Relaxed structures: WTa2Al8

A uniaxial stress strained WTa2Al8 along [001]. Positive strain is tensile. Indices refer to the conventional cell of the ordered crystal (C2/m). The atoms and the rest of the lattice relaxed, so that the only stress is the imposed one.

WTa2Al8 (C2/m), -1% uniaxial strain along [001], relaxed in r2SCAN (VASP):
{"group": "C2/m", "cell": {"a": 9.296, "b": 3.799, "c": 9.828, "beta": 101.98}, "sites": [["Al", "4i", 0.0363, 0.5, 0.82], ["Al", "4i", 0.1352, 0.5, 0.4527], ["Al", "4i", 0.1891, 0, 0.2718], ["Al", "4i", 0.2307, 0.5, 0.0894], ["Ta", "4i", 0.0876, 0, 0.6465], ["W", "2a", 0, 0, 0]]}

WTa2Al8 (C2/m), -1% uniaxial strain along [001], relaxed in PBEsol (GPAW):
{"group": "C2/m", "cell": {"a": 9.304, "b": 3.798, "c": 9.839, "beta": 101.98}, "sites": [["Al", "4i", 0.0363, 0.5, 0.8204], ["Al", "4i", 0.1352, 0.5, 0.4527], ["Al", "4i", 0.1894, 0, 0.2716], ["Al", "4i", 0.2308, 0.5, 0.0894], ["Ta", "4i", 0.0869, 0, 0.6461], ["W", "2a", 0, 0, 0]]}

WTa2Al8 (C2/m), -2% uniaxial strain along [001], relaxed in r2SCAN (VASP):
{"group": "C2/m", "cell": {"a": 9.303, "b": 3.817, "c": 9.729, "beta": 101.82}, "sites": [["Al", "4i", 0.0367, 0.5, 0.8201], ["Al", "4i", 0.1354, 0.5, 0.4523], ["Al", "4i", 0.1891, 0, 0.2719], ["Al", "4i", 0.231, 0.5, 0.0896], ["Ta", "4i", 0.0876, 0, 0.6461], ["W", "2a", 0, 0, 0]]}

WTa2Al8 (C2/m), -2% uniaxial strain along [001], relaxed in PBEsol (GPAW):
{"group": "C2/m", "cell": {"a": 9.31, "b": 3.818, "c": 9.74, "beta": 101.83}, "sites": [["Al", "4i", 0.0366, 0.5, 0.8205], ["Al", "4i", 0.1355, 0.5, 0.4524], ["Al", "4i", 0.1895, 0, 0.2715], ["Al", "4i", 0.2311, 0.5, 0.0895], ["Ta", "4i", 0.0868, 0, 0.6458], ["W", "2a", 0, 0, 0]]}

WTa2Al8 (C2/m), -3% uniaxial strain along [001], relaxed in r2SCAN (VASP):
{"group": "C2/m", "cell": {"a": 9.311, "b": 3.835, "c": 9.629, "beta": 101.64}, "sites": [["Al", "4i", 0.0371, 0.5, 0.8203], ["Al", "4i", 0.1357, 0.5, 0.452], ["Al", "4i", 0.189, 0, 0.2719], ["Al", "4i", 0.2313, 0.5, 0.0897], ["Ta", "4i", 0.0876, 0, 0.6458], ["W", "2a", 0, 0, 0]]}

WTa2Al8 (C2/m), -3% uniaxial strain along [001], relaxed in PBEsol (GPAW):
{"group": "C2/m", "cell": {"a": 9.317, "b": 3.838, "c": 9.64, "beta": 101.66}, "sites": [["Al", "4i", 0.0369, 0.5, 0.8207], ["Al", "4i", 0.1358, 0.5, 0.452], ["Al", "4i", 0.1895, 0, 0.2716], ["Al", "4i", 0.2314, 0.5, 0.0896], ["Ta", "4i", 0.0867, 0, 0.6454], ["W", "2a", 0, 0, 0]]}

WTa2Al8 (C2/m), -3% uniaxial strain along [001], other dimensions held, relaxed in r2SCAN (VASP):
{"group": "C2/m", "cell": {"a": 9.278, "b": 3.781, "c": 9.629, "beta": 101.78}, "sites": [["Al", "4i", 0.0371, 0.5, 0.8202], ["Al", "4i", 0.1357, 0.5, 0.4523], ["Al", "4i", 0.1888, 0, 0.2721], ["Al", "4i", 0.2307, 0.5, 0.0897], ["Ta", "4i", 0.0879, 0, 0.6461], ["W", "2a", 0, 0, 0]]}

WTa2Al8 (C2/m), -3% uniaxial strain along [001], other dimensions held, relaxed in PBEsol (GPAW):
{"group": "C2/m", "cell": {"a": 9.287, "b": 3.778, "c": 9.64, "beta": 101.75}, "sites": [["Al", "4i", 0.0371, 0.5, 0.8205], ["Al", "4i", 0.1357, 0.5, 0.4523], ["Al", "4i", 0.1891, 0, 0.2719], ["Al", "4i", 0.2308, 0.5, 0.0896], ["Ta", "4i", 0.0873, 0, 0.6457], ["W", "2a", 0, 0, 0]]}
